Relaxed structures: InCu

In InCu, every Cu atom was replaced by Pd or Ag. Each began in the structure of InCu, and the atoms and the lattice relaxed within its symmetry.

InCu (P63/mmc), relaxed in optB88-vdW (VASP):
{"group": "P6_3/mmc", "cell": {"a": 4.223, "c": 5.014}, "sites": [["Cu", "2a", 0, 0, 0], ["In", "2c", "1/3", "2/3", 0.25]]}

InCu (P63/mmc), relaxed in r2SCAN+rVV10 (our DFT code):
{"group": "P6_3/mmc", "cell": {"a": 4.168, "c": 4.87}, "sites": [["Cu", "2a", 0, 0, 0], ["In", "2c", "1/3", "2/3", 0.25]]}

InCu (P63/mmc), relaxed in r2SCAN-L (VASP):
{"group": "P6_3/mmc", "cell": {"a": 4.235, "c": 4.932}, "sites": [["Cu", "2a", 0, 0, 0], ["In", "2c", "1/3", "2/3", 0.25]]}

InCu (P63/mmc), relaxed in HSE03 (our DFT code):
{"group": "P6_3/mmc", "cell": {"a": 4.258, "c": 4.914}, "sites": [["Cu", "2a", 0, 0, 0], ["In", "2c", "1/3", "2/3", 0.25]]}

InCu (P63/mmc), relaxed in rev-vdW-DF2 (CP2K):
{"group": "P6_3/mmc", "cell": {"a": 4.231, "c": 4.979}, "sites": [["Cu", "2a", 0, 0, 0], ["In", "2c", "1/3", "2/3", 0.25]]}

InPd (P63/mmc), relaxed in optB88-vdW (VASP):
{"group": "P6_3/mmc", "cell": {"a": 4.127, "c": 5.649}, "sites": [["In", "2c", "1/3", "2/3", 0.25], ["Pd", "2a", 0, 0, 0]]}

InPd (P63/mmc), relaxed in r2SCAN+rVV10 (our DFT code):
{"group": "P6_3/mmc", "cell": {"a": 4.054, "c": 5.601}, "sites": [["In", "2c", "1/3", "2/3", 0.25], ["Pd", "2a", 0, 0, 0]]}

InPd (P63/mmc), relaxed in r2SCAN-L (VASP):
{"group": "P6_3/mmc", "cell": {"a": 4.118, "c": 5.654}, "sites": [["In", "2c", "1/3", "2/3", 0.25], ["Pd", "2a", 0, 0, 0]]}

InPd (P63/mmc), relaxed in HSE03 (our DFT code):
{"group": "P6_3/mmc", "cell": {"a": 4.086, "c": 5.647}, "sites": [["In", "2c", "1/3", "2/3", 0.25], ["Pd", "2a", 0, 0, 0]]}

InPd (P63/mmc), relaxed in rev-vdW-DF2 (CP2K):
{"group": "P6_3/mmc", "cell": {"a": 4.123, "c": 5.649}, "sites": [["In", "2c", "1/3", "2/3", 0.25], ["Pd", "2a", 0, 0, 0]]}

InAg (P63/mmc), unstable to distortion according to a learned potential, relaxed in r2SCAN (our DFT code):
{"group": "P6_3/mmc", "cell": {"a": 4.315, "c": 5.635}, "sites": [["Ag", "2a", 0, 0, 0], ["In", "2c", "1/3", "2/3", 0.25]]}

InAg (P63/mmc), unstable to distortion according to a learned potential, relaxed in optB88-vdW (VASP):
{"group": "P6_3/mmc", "cell": {"a": 4.372, "c": 5.677}, "sites": [["Ag", "2a", 0, 0, 0], ["In", "2c", "1/3", "2/3", 0.25]]}

InAg (P63/mmc), unstable to distortion according to a learned potential, relaxed in r2SCAN+rVV10 (our DFT code):
{"group": "P6_3/mmc", "cell": {"a": 4.277, "c": 5.615}, "sites": [["Ag", "2a", 0, 0, 0], ["In", "2c", "1/3", "2/3", 0.25]]}

InAg (P63/mmc), unstable to distortion according to a learned potential, relaxed in r2SCAN-L (VASP):
{"group": "P6_3/mmc", "cell": {"a": 4.368, "c": 5.67}, "sites": [["Ag", "2a", 0, 0, 0], ["In", "2c", "1/3", "2/3", 0.25]]}

InAg (P63/mmc), unstable to distortion according to a learned potential, relaxed in HSE03 (our DFT code):
{"group": "P6_3/mmc", "cell": {"a": 4.367, "c": 5.657}, "sites": [["Ag", "2a", 0, 0, 0], ["In", "2c", "1/3", "2/3", 0.25]]}

InAg (P63/mmc), unstable to distortion according to a learned potential, relaxed in HSE06 (our DFT code):
{"group": "P6_3/mmc", "cell": {"a": 4.354, "c": 5.66}, "sites": [["Ag", "2a", 0, 0, 0], ["In", "2c", "1/3", "2/3", 0.25]]}

InAg (P63/mmc), unstable to distortion according to a learned potential, relaxed in rev-vdW-DF2 (CP2K):
{"group": "P6_3/mmc", "cell": {"a": 4.352, "c": 5.706}, "sites": [["Ag", "2a", 0, 0, 0], ["In", "2c", "1/3", "2/3", 0.25]]}

InPd (P63/mmc), held on the lattice of InCu, relaxed in r2SCAN (our DFT code):
{"group": "P6_3/mmc", "cell": {"a": 4.193, "c": 4.889}, "sites": [["In", "2c", "1/3", "2/3", 0.25], ["Pd", "2a", 0, 0, 0]]}

InPd (P63/mmc), held on the lattice of InCu, relaxed in PBEsol (our DFT code):
{"group": "P6_3/mmc", "cell": {"a": 4.163, "c": 4.868}, "sites": [["In", "2c", "1/3", "2/3", 0.25], ["Pd", "2a", 0, 0, 0]]}

InPd (P63/mmc), held on the lattice of InCu, relaxed in optB88-vdW (VASP):
{"group": "P6_3/mmc", "cell": {"a": 4.223, "c": 5.014}, "sites": [["In", "2c", "1/3", "2/3", 0.25], ["Pd", "2a", 0, 0, 0]]}

InPd (P63/mmc), held on the lattice of InCu, relaxed in r2SCAN+rVV10 (our DFT code):
{"group": "P6_3/mmc", "cell": {"a": 4.168, "c": 4.87}, "sites": [["In", "2c", "1/3", "2/3", 0.25], ["Pd", "2a", 0, 0, 0]]}

InPd (P63/mmc), held on the lattice of InCu, relaxed in r2SCAN-L (VASP):
{"group": "P6_3/mmc", "cell": {"a": 4.235, "c": 4.935}, "sites": [["In", "2c", "1/3", "2/3", 0.25], ["Pd", "2a", 0, 0, 0]]}

InPd (P63/mmc), held on the lattice of InCu, relaxed in HSE03 (our DFT code):
{"group": "P6_3/mmc", "cell": {"a": 4.257, "c": 4.915}, "sites": [["In", "2c", "1/3", "2/3", 0.25], ["Pd", "2a", 0, 0, 0]]}

InPd (P63/mmc), held on the lattice of InCu, relaxed in HSE06 (our DFT code):
{"group": "P6_3/mmc", "cell": {"a": 4.253, "c": 4.908}, "sites": [["In", "2c", "1/3", "2/3", 0.25], ["Pd", "2a", 0, 0, 0]]}

InPd (P63/mmc), held on the lattice of InCu, relaxed in rev-vdW-DF2 (CP2K):
{"group": "P6_3/mmc", "cell": {"a": 4.231, "c": 4.979}, "sites": [["In", "2c", "1/3", "2/3", 0.25], ["Pd", "2a", 0, 0, 0]]}
